Crystal record: RuIrSi4 (R-3m)

This crystal was built from RuCoSi4 (R-3m; itself made from CoSi2 by substitution) by replacing Co by Ir.

GPAW relaxed the cell in PBEsol, with GPAW's PBE PAW data sets, plane waves to 650 eV, Gaussian smearing of 0.1 eV. A copy was also relaxed with the machine-learned potential MACE-MPA-0.

Computing times, on virtual CPUs of a shared server
Method | k-points | One run
PBEsol (GPAW) | 12×12×12 | 6.2 min on 8 CPUs
MACE-MPA-0 | n/a | 3.1 s on 1 CPU
One run is the wall time to compute the 6-atom cell from scratch, at fixed geometry with those k-points, plus any analysis of its bands, orbitals and charges, which differs between methods.

The density of states is a broadened average over interpolated bands, and can be 20% or more from the value at the Fermi level itself.

The crystal is trigonal, R-3m (No. 166, hexagonal axes), with a = 3.831 Å, c = 21.256 Å. Its sites are Si 6c (0, 0, 0.1169), 6c (0, 0, 0.3842); Ir 3a (0, 0, 0); Ru 3b (0, 0, 1/2).

At 0 K, MACE-MPA-0 finds almost no stiffness against one strain.

Method | Formation energy (eV/atom) | Volume per atom (Å³) | Density of states at E_F (states/eV per atom)
PBEsol | −0.420 | 15.01 | 0.40
MACE-MPA-0 | −0.396 | 15.52 | n/a

It has no band gap in PBEsol.